Computed properties of Sr2LiPd4Sb3 (P-4m2)

This crystal was derived from Sr2MgPd4Sb3 (P-4m2) by replacing Mg by Li.

Method
VASP relaxed the cell in r2SCAN, with PBE PAW potentials (Li_sv, Sr_sv, Pd, Sb), a 520 eV cutoff, Gaussian smearing of 0.1 eV. A copy was also relaxed with PBEsol (VASP) and the machine-learned potential PET-OMat-S.

Computing times, on virtual CPUs of a shared Intel Xeon server
Method | k-points | One run
r2SCAN (VASP) | 7×7×3 | 3.4 min on 2 CPUs
PBEsol (VASP) | 7×7×3 | 2.4 min on 1 CPU
MVS (VASP) | 7×7×3 | 29 min on 1 CPU
revTPSS (VASP) | 7×7×3 | 14 min on 1 CPU
PET-OMat-S | n/a | under 1 s on 1 CPU
One run is the wall time to compute the 10-atom cell from scratch, at fixed geometry with those k-points, plus any analysis of its bands, orbitals and charges, which differs between methods.

The density of states is a broadened average over interpolated bands, and can be 20% or more from the value at the Fermi level itself. The k-mesh alone can make changes of about 3% in the density of states, so its trend here is hardly resolved.

Structure
The crystal is tetragonal, P-4m2 (No. 115), with a = 4.583 Å, c = 10.671 Å. Its sites are Li 1a (0, 0, 0); Sr 2g (0, 1/2, 0.2523); Pd 1c (1/2, 1/2, 1/2), 1d (0, 0, 1/2), 2g (1/2, 0, 0.1243); Sb 1b (1/2, 1/2, 0), 2g (1/2, 0, 0.3688).

Stability
At 0 K, PET-OMat-S finds almost no stiffness against one strain.

Properties
Method | Formation energy (eV/atom) | Volume per atom (Å³) | Density of states at E_F (states/eV per atom)
r2SCAN | −0.874 | 22.41 | 0.38
PBEsol | −0.803 | 21.82 | 0.40
PET-OMat-S | −0.795 | 22.90 | n/a

It has no band gap in r2SCAN, and the states at the Fermi level are mainly Pd d and Sb p. With 9×9×4 k-points in place of 7×7×3, r2SCAN gives a density of states at E_F of 0.42 states/eV per atom.